Crystal record: Li2HgBr2I2 (P1)

Li2HgBr2I2 was derived from Ag2HgBr2I2 (P1) by replacing Ag by Li.

HSE06: hybrid DFT (our DFT code), gave the structure
G0W0@r2SCAN: many-body GW (VASP), at the HSE06 geometry
r2SCAN: meta-GGA DFT (our DFT code), relaxed for itself

Computing times, on virtual CPUs of a shared AMD EPYC server
Method | k-points | One run
HSE06 (our DFT code) | 3×3×2 | 59 s on 1 CPU
r2SCAN (our DFT code) | 5×5×4 | 2.1 min on 1 CPU
LAK (VASP) | 5×5×4 | not given
TM (VASP) | 5×5×4 | not given
HSE03+SOC (our DFT code) | 3×3×2 | 3.8 min on 2 CPUs
G0W0@r2SCAN (VASP) | 3×3×2 | not given
evGW@r2SCAN (VASP) | 2×2×2 | not given
One run is the wall time to compute the 7-atom cell from scratch, at fixed geometry with those k-points, plus any analysis of its bands, orbitals and charges, which differs between methods. Semilocal runs correct the energies, forces and stresses of HSE06 (our DFT code) and HSE03+SOC (our DFT code) for a coarse k-mesh, and a single run's time leaves them out.

The G0W0@r2SCAN gap is rough, as its basis and k-mesh aren't fully converged. Spin-orbit coupling is left out of the properties listed below, though the crystal holds Hg and I. The formation energy's elemental references include the Br2 molecule and the I2 molecule. The HSE06 k-mesh is coarse, which can put its gap about 0.05 eV off.

The crystal is triclinic (P1). Its primitive cell in POSCAR format:
Li2HgBr2I2
1.0
2.3693 -5.6049 0.0052
2.4109 1.0326 5.6227
-7.5504 0.0242 0.052
Br Li I Hg
2 2 2 1
Direct
0.3601 0.8711 0.2371
0.6215 0.6631 0.7619
0.9956 0.9774 0.002
0.2806 0.7661 0.4996
0.0952 0.1283 0.7285
0.8897 0.3841 0.2685
0.493 0.4896 0.9952

Li has 2 Br at 2.51 to 2.53 and 2 I at 2.81 to 2.82 Å; Hg has 2 Br at 2.72 to 2.73 and 2 I at 2.76 to 2.77 Å.

Property | HSE06 | G0W0@r2SCAN | r2SCAN
Band gap (eV) | 3.26 | 4.35 | 2.57
Formation energy (eV/atom) | −1.143 | n/a | −1.202
Volume per atom (Å³) | 34.07 | n/a | 33.33
Harmonic-mean electron mass (m_e) | n/a | n/a | 0.508
Highest TO phonon at Γ (cm⁻¹) | 331 | n/a | 342

In HSE06 the gap is direct. evGW@r2SCAN tends to overestimate gaps. The self-consistent evGW@r2SCAN in the program VASP gives a band gap of 4.96 eV.

At 0 K, HSE06 finds no imaginary vibration at the zone centre.